YAu2Sn2 (P4/nmm)

This crystal was modelled from YCu2Sn2 (P4/nmm) by replacing Cu by Au.

PBEsol: plane-wave DFT (our DFT code), gave the structure
HSE06: hybrid DFT (our DFT code), relaxed for itself
PET-OMat-S: machine-learned potential, relaxed for itself

Computing times, on virtual CPUs of a shared AMD EPYC server
Method | k-points | One run
PBEsol (our DFT code) | 7×7×3 | 31 s on 1 CPU
MS0 (VASP) | 7×7×3 | not given
r2SCAN (our DFT code) | 7×7×3 | 38 s on 1 CPU
HSEsol (our DFT code) | 7×7×3 | 40 s on 8 CPUs
HSE06 (our DFT code) | 7×7×3 | 39 s on 8 CPUs
PET-OMat-S | n/a | under 1 s on 1 CPU
One run is the wall time to compute the 10-atom cell from scratch, at fixed geometry with those k-points, plus any analysis of its bands, orbitals and charges, which differs between methods.

A machine-learned potential finds that this structure, once disturbed, distorts and gains at least 84 meV per atom. HSE06 tends to make a metal's bands too wide and its moments too large, so a GGA is often nearer to measurement. The density of states is a broadened average over interpolated bands, and can be 20% or more from the value at the Fermi level itself.

The crystal is tetragonal (P4/nmm). Its primitive cell in JSON:
{"lattice_angstrom": [[-4.4281, 0.0, 0.0], [0.0, -4.4281, 0.0], [0.0, 0.0, 11.72]], "species": ["Au", "Au", "Au", "Au", "Y", "Y", "Sn", "Sn", "Sn", "Sn"], "fractional": [[0.0, 0.0, 0.0], [0.5, 0.5, 0.0], [0.5, 0.0, 0.6446], [0.0, 0.5, 0.3554], [0.5, 0.0, 0.2176], [0.0, 0.5, 0.7824], [0.0, 0.0, 0.5], [0.5, 0.5, 0.5], [0.5, 0.0, 0.8649], [0.0, 0.5, 0.1351]]}

Formation energy (eV/atom): PBEsol gives −0.504, HSE06 gives −0.505, PET-OMat-S gives −0.479
Volume per atom (Å³): PBEsol gives 22.98, HSE06 gives 23.45, PET-OMat-S gives 24.23
Density of states at E_F (states/eV per atom): PBEsol gives 0.31, HSE06 gives 0.26
Highest phonon at Γ (cm⁻¹): PET-OMat-S gives 199

It has no band gap in PBEsol. It has none in HSEsol or HSE06 either.

At 0 K, r2SCAN in our DFT code finds it unstable, with imaginary vibration at the zone centre (down to 37i cm⁻¹).